Computed properties of Sr3Si2P4 (C2/c)

Sr3Si2P4 was built from Sr3Si2As4 (C2/c) by replacing As by P.

r2SCAN: meta-GGA DFT (our DFT code), gave the structure
PBE0@PBE: hybrid DFT (GPAW), at the r2SCAN geometry
PBEsol: plane-wave DFT (our DFT code), relaxed for itself

Computing times, on virtual CPUs of a shared Intel Xeon (Granite Rapids) server
Method | k-points | One run
r2SCAN (our DFT code) | 3×3×4 | 1.7 min on 1 CPU
PBEsol (our DFT code) | 3×3×4 | 61 s on 1 CPU
PBE0@PBE (GPAW) | 2×2×2 | not given
One run is the wall time to compute the 18-atom cell from scratch, at fixed geometry with those k-points, plus any analysis of its bands, orbitals and charges, which differs between methods.

The formation energy's elemental references include orthorhombic P.

The crystal is monoclinic (C2/c). Its primitive cell in extended XYZ format, in Å:
18
Lattice="4.521 -8.2082 0.011 4.521 8.2082 0.011 -3.8731 0 6.0886" pbc="T T T"
Si 2.636 2.96 5.166
Si 0.596 2.96 3.989
Si 2.533 -2.96 0.944
Si 4.573 -2.96 2.122
P -0.817 -3.243 4.806
P 4.05 -3.243 4.348
P -0.58 1.149 4.541
P 3.813 1.149 4.614
P 5.749 -1.149 1.569
P 1.356 -1.149 1.497
P 1.119 3.243 1.762
P 5.986 3.243 1.304
Sr 3.553 -7.26 1.533
Sr 1.616 7.26 4.577
Sr 1.616 -1.051 4.577
Sr 3.553 1.051 1.533
Sr 1.616 -5.118 4.577
Sr 3.553 5.118 1.533

Sr has 6 P at 3.03 to 3.29 Å.

Property | Method and value
Band gap (eV) | r2SCAN gives 1.21, PBE0@PBE gives 2.23, PBEsol gives 0.85
Formation energy (eV/atom) | r2SCAN gives −1.042, PBEsol gives −0.904
Volume per atom (Å³) | r2SCAN gives 25.14, PBEsol gives 24.35
Bulk modulus (GPa) | PBEsol gives 52
Harmonic-mean electron mass (m_e) | r2SCAN gives 0.408, PBEsol gives 0.391
Harmonic-mean hole mass (m_e) | r2SCAN gives 1.35, PBEsol gives 1.71

In r2SCAN the gap is indirect.

At 0 K, r2SCAN finds no imaginary vibration at the zone centre.